Relaxed structures: AgGaS2

Biaxial strain was applied to AgGaS2 in the (110) plane. Positive strain is tensile. The atoms and the rest of the lattice relaxed, so that the only stress is the imposed one.

AgGaS2 (I-42d), relaxed in HSE06 (VASP):
{"group": "I-42d", "cell": {"a": 5.765, "c": 10.45}, "sites": [["Ag", "4a", 0, 0, 0], ["Ga", "4b", 0, 0, 0.5], ["S", "8d", 0.2093, 0.25, 0.625]]}

AgGaS2 (I-42d), -1.6% biaxial strain in the (110) plane, relaxed in HSE06 (VASP):
{"group": "Fdd2", "cell": {"a": 8.022, "b": 8.272, "c": 10.286}, "sites": [["Ag", "8a", 0, 0, 0.8814], ["Ga", "8a", 0, 0, 0.3836], ["S", "16b", 0.0192, 0.2708, 0.761]]}

AgGaS2 (I-42d), -1.6% biaxial strain in the (110) plane, relaxed in PBEsol (VASP):
{"group": "Fdd2", "cell": {"a": 7.863, "b": 8.113, "c": 10.318}, "sites": [["Ag", "8a", 0, 0, 0.1135], ["Ga", "8a", 0, 0, 0.6161], ["S", "16b", 0.0151, 0.2665, 0.9937]]}

AgGaS2 (I-42d), -1.6% biaxial strain in the (110) plane, relaxed in r2SCAN (VASP):
{"group": "Fdd2", "cell": {"a": 8.001, "b": 8.258, "c": 10.234}, "sites": [["Ag", "8a", 0, 0, 0.1131], ["Ga", "8a", 0, 0, 0.6164], ["S", "16b", 0.0181, 0.2701, 0.9937]]}

AgGaS2 (I-42d), -0.8% biaxial strain in the (110) plane, relaxed in HSE06 (VASP):
{"group": "Fdd2", "cell": {"a": 8.088, "b": 8.211, "c": 10.369}, "sites": [["Ag", "8a", 0, 0, 0.8829], ["Ga", "8a", 0, 0, 0.384], ["S", "16b", 0.0198, 0.2706, 0.7601]]}

AgGaS2 (I-42d), -0.8% biaxial strain in the (110) plane, relaxed in PBEsol (VASP):
{"group": "Fdd2", "cell": {"a": 7.927, "b": 8.051, "c": 10.402}, "sites": [["Ag", "8a", 0, 0, 0.8827], ["Ga", "8a", 0, 0, 0.3839], ["S", "16b", 0.0155, 0.2662, 0.7602]]}

AgGaS2 (I-42d), -0.8% biaxial strain in the (110) plane, relaxed in r2SCAN (VASP):
{"group": "Fdd2", "cell": {"a": 8.066, "b": 8.193, "c": 10.317}, "sites": [["Ag", "8a", 0, 0, 0.8824], ["Ga", "8a", 0, 0, 0.3842], ["S", "16b", 0.0188, 0.2698, 0.7602]]}

AgGaS2 (I-42d), +0.8% biaxial strain in the (110) plane, relaxed in HSE06 (VASP):
{"group": "Fdd2", "cell": {"a": 8.096, "b": 8.218, "c": 10.536}, "sites": [["Ag", "8a", 0, 0, 0.3645], ["Ga", "8a", 0, 0, 0.8655], ["S", "16b", 0.0202, 0.271, 0.2415]]}

AgGaS2 (I-42d), +0.8% biaxial strain in the (110) plane, relaxed in PBEsol (VASP):
{"group": "Fdd2", "cell": {"a": 7.933, "b": 8.055, "c": 10.57}, "sites": [["Ag", "8a", 0, 0, 0.3643], ["Ga", "8a", 0, 0, 0.8654], ["S", "16b", 0.0157, 0.2664, 0.2416]]}

AgGaS2 (I-42d), +0.8% biaxial strain in the (110) plane, relaxed in r2SCAN (VASP):
{"group": "Fdd2", "cell": {"a": 8.071, "b": 8.196, "c": 10.484}, "sites": [["Ag", "8a", 0, 0, 0.3641], ["Ga", "8a", 0, 0, 0.8656], ["S", "16b", 0.0191, 0.2701, 0.2416]]}

AgGaS2 (I-42d), +1.6% biaxial strain in the (110) plane, relaxed in HSE06 (VASP):
{"group": "Fdd2", "cell": {"a": 8.04, "b": 8.283, "c": 10.62}, "sites": [["Ag", "8a", 0, 0, 0.3633], ["Ga", "8a", 0, 0, 0.8652], ["S", "16b", 0.02, 0.2717, 0.2422]]}

AgGaS2 (I-42d), +1.6% biaxial strain in the (110) plane, relaxed in PBEsol (VASP):
{"group": "Fdd2", "cell": {"a": 7.877, "b": 8.119, "c": 10.653}, "sites": [["Ag", "8a", 0, 0, 0.3629], ["Ga", "8a", 0, 0, 0.8652], ["S", "16b", 0.0155, 0.2669, 0.2424]]}

AgGaS2 (I-42d), +1.6% biaxial strain in the (110) plane, relaxed in r2SCAN (VASP):
{"group": "Fdd2", "cell": {"a": 8.014, "b": 8.261, "c": 10.567}, "sites": [["Ag", "8a", 0, 0, 0.3625], ["Ga", "8a", 0, 0, 0.8655], ["S", "16b", 0.0188, 0.2707, 0.2424]]}

AgGaS2 (I-42d), +1.6% biaxial strain in the (110) plane, other dimensions held, relaxed in HSE06 (VASP):
{"group": "Fdd2", "cell": {"a": 8.153, "b": 8.283, "c": 10.62}, "sites": [["Ag", "8a", 0, 0, 0.3647], ["Ga", "8a", 0, 0, 0.8654], ["S", "16b", 0.0209, 0.2718, 0.2414]]}

AgGaS2 (I-42d), +1.6% biaxial strain in the (110) plane, other dimensions held, relaxed in PBEsol (VASP):
{"group": "Fdd2", "cell": {"a": 7.991, "b": 8.119, "c": 10.653}, "sites": [["Ag", "8a", 0, 0, 0.3645], ["Ga", "8a", 0, 0, 0.8653], ["S", "16b", 0.0162, 0.2669, 0.2415]]}

AgGaS2 (I-42d), +1.6% biaxial strain in the (110) plane, other dimensions held, relaxed in r2SCAN (VASP):
{"group": "Fdd2", "cell": {"a": 8.131, "b": 8.261, "c": 10.567}, "sites": [["Ag", "8a", 0, 0, 0.3641], ["Ga", "8a", 0, 0, 0.8657], ["S", "16b", 0.0197, 0.2709, 0.2415]]}
